Relaxed structures: Cu2NiSn

In Cu2NiSn, every Sn atom was replaced by Al, Ag or In. Each began in the structure of Cu2NiSn, and the atoms and the lattice relaxed within its symmetry.

Cu2NiSn (F-43m), unstable to distortion according to a learned potential, relaxed in PBE (VASP):
{"group": "F-43m", "cell": {"a": 6.073}, "sites": [["Cu", "4b", 0, 0, 0.5], ["Cu", "4c", 0.25, 0.25, 0.25], ["Ni", "4d", 0.25, 0.25, 0.75], ["Sn", "4a", 0, 0, 0]]}

Cu2NiSn (F-43m), unstable to distortion according to a learned potential, relaxed in WC (GPAW):
{"group": "F-43m", "cell": {"a": 5.983}, "sites": [["Cu", "4b", 0, 0, 0.5], ["Cu", "4c", 0.25, 0.25, 0.25], ["Ni", "4d", 0.25, 0.25, 0.75], ["Sn", "4a", 0, 0, 0]]}

Cu2NiSn (F-43m), unstable to distortion according to a learned potential, relaxed in r2SCAN (our DFT code):
{"group": "F-43m", "cell": {"a": 5.992}, "sites": [["Cu", "4b", 0, 0, 0.5], ["Cu", "4c", 0.25, 0.25, 0.25], ["Ni", "4d", 0.25, 0.25, 0.75], ["Sn", "4a", 0, 0, 0]]}

Cu2NiAl (F-43m), relaxed in WC (GPAW):
{"group": "F-43m", "cell": {"a": 5.722}, "sites": [["Al", "4a", 0, 0, 0], ["Cu", "4b", 0, 0, 0.5], ["Cu", "4c", 0.25, 0.25, 0.25], ["Ni", "4d", 0.25, 0.25, 0.75]]}

Cu2NiAg (F-43m), relaxed in WC (GPAW):
{"group": "F-43m", "cell": {"a": 5.862}, "sites": [["Ag", "4a", 0, 0, 0], ["Cu", "4b", 0, 0, 0.5], ["Cu", "4c", 0.25, 0.25, 0.25], ["Ni", "4d", 0.25, 0.25, 0.75]]}

Cu2NiAg (F-43m), relaxed in r2SCAN (our DFT code):
{"group": "F-43m", "cell": {"a": 5.872}, "sites": [["Ag", "4a", 0, 0, 0], ["Cu", "4b", 0, 0, 0.5], ["Cu", "4c", 0.25, 0.25, 0.25], ["Ni", "4d", 0.25, 0.25, 0.75]]}

Cu2NiIn (F-43m), unstable to distortion according to a learned potential, relaxed in WC (GPAW):
{"group": "F-43m", "cell": {"a": 5.968}, "sites": [["Cu", "4b", 0, 0, 0.5], ["Cu", "4c", 0.25, 0.25, 0.25], ["In", "4a", 0, 0, 0], ["Ni", "4d", 0.25, 0.25, 0.75]]}

Cu2NiIn (F-43m), unstable to distortion according to a learned potential, relaxed in r2SCAN (our DFT code):
{"group": "F-43m", "cell": {"a": 5.979}, "sites": [["Cu", "4b", 0, 0, 0.5], ["Cu", "4c", 0.25, 0.25, 0.25], ["In", "4a", 0, 0, 0], ["Ni", "4d", 0.25, 0.25, 0.75]]}

Cu2NiAl (F-43m), held on the lattice of Cu2NiSn, spin-polarized, relaxed in PBE (VASP):
{"group": "F-43m", "cell": {"a": 6.073}, "sites": [["Al", "4a", 0, 0, 0], ["Cu", "4b", 0, 0, 0.5], ["Cu", "4c", 0.25, 0.25, 0.25], ["Ni", "4d", 0.25, 0.25, 0.75]]}

Cu2NiAl (F-43m), held on the lattice of Cu2NiSn, spin-polarized, relaxed in WC (GPAW):
{"group": "F-43m", "cell": {"a": 5.984}, "sites": [["Al", "4a", 0, 0, 0], ["Cu", "4b", 0, 0, 0.5], ["Cu", "4c", 0.25, 0.25, 0.25], ["Ni", "4d", 0.25, 0.25, 0.75]]}

Cu2NiAl (F-43m), held on the lattice of Cu2NiSn, spin-polarized, relaxed in r2SCAN (our DFT code):
{"group": "F-43m", "cell": {"a": 5.992}, "sites": [["Al", "4a", 0, 0, 0], ["Cu", "4b", 0, 0, 0.5], ["Cu", "4c", 0.25, 0.25, 0.25], ["Ni", "4d", 0.25, 0.25, 0.75]]}
